Crystal record: Fe6AgGe4 (R-3m)

The starting structure is that of LiFe6Ge4 (R-3m), with Li replaced by Ag.

Method
VASP relaxed the atoms and the lattice in PBE, with PBE PAW potentials (Fe_pv, Ge_d, Ag), a 520 eV cutoff, Gaussian smearing of 0.1 eV and 6×6×6 k-points along the computed cell's own vectors. The spins are collinear and spin–orbit coupling is left out, so no moment has an orbital part. An atom's moment is the part within a sphere round it, so the atoms' moments needn't add up to the cell's. In a test, such moments on V to Ni lay typically 0.2 to 0.4 μB from measured ordered moments. In a test, a search of spin orders like the one below ended with antiparallel spins for three in four known antiferromagnets, and with parallel ones for seven in eight ferromagnets.

Computing times, on virtual CPUs of a shared Intel Xeon server
Method | k-points | Work | Runs | Total CPU time
PBE (VASP) | 6×6×6 | 1 cell of 22 atoms, relaxed | 8 | 14 h
A total includes any relaxation, mostly from another method's geometry, and further runs for band edges, spin states, other properties or references, whose cells and meshes can differ.

The PBE formation energy is against the pure elements, each relaxed by the same method, and has no fitted corrections. In a test on known compounds, such values lay typically 0.05 eV per atom from measured enthalpies, and over 0.18 in one case of ten. It doesn't show whether the crystal is stable against other compounds.

Structure
The crystal is trigonal (R-3m). Its 22-atom cell in fractional coordinates:
a, b, c = 5.067, 5.067, 13.532 Å; α, β, γ = 100.79°, 90°, 60°
Fe 0.0428 0.4008 0.8444
Fe 0.9436 0.5992 0.6556
Fe 0.9436 0.1128 0.6556
Fe 0.4572 0.5992 0.6556
Fe 0.5564 0.8872 0.8444
Fe 0.5564 0.4008 0.8444
Fe 0.5428 0.4008 0.3444
Fe 0.4436 0.5992 0.1556
Fe 0.4436 0.1128 0.1556
Fe 0.9572 0.5992 0.1556
Fe 0.0564 0.8872 0.3444
Fe 0.0564 0.4008 0.3444
Ge 0.435 0.13 0.6949
Ge 0.334 0.332 0.9979
Ge 0.166 0.668 0.5021
Ge 0.065 0.87 0.8051
Ge 0.935 0.13 0.1949
Ge 0.834 0.332 0.4979
Ge 0.666 0.668 0.0021
Ge 0.565 0.87 0.3051
Ag 0 0 0
Ag 0.5 0 0.5

Spin moments in μB, in the same order of atoms:
PBE: 2.06 2.06 2.06 2.06 2.06 2.06 −2.06 −2.06 −2.06 −2.06 −2.06 −2.06 −0.13 −0.02 −0.02 −0.13 0.13 0.02 0.02 0.13 0.00 0.00

Results
Net spin moment of the 22-atom cell: PBE gives 0.00 μB
Formation energy: PBE gives −0.019 eV/atom
Volume: PBE gives 13.35 Å³ per atom

In PBE the state given has antiparallel spins that cancel, and no gap or one of under 0.1 eV. Its spins started with sizes of 3 μB on Fe. The cell was doubled to hold this order. The crystal was first relaxed from a start with parallel spins, and two other patterns of signs were then tried at that geometry. The lower lay 25 meV per atom of Fe below the first state, so it was relaxed in its turn and is the one given. The first had parallel spins, with a net moment of 23.88 μB for this cell. An order that wasn't tried may lie lower. The relaxation kept the symmetry of the atoms and their starting spins. Any distortions of under 0.02 Å were then averaged out.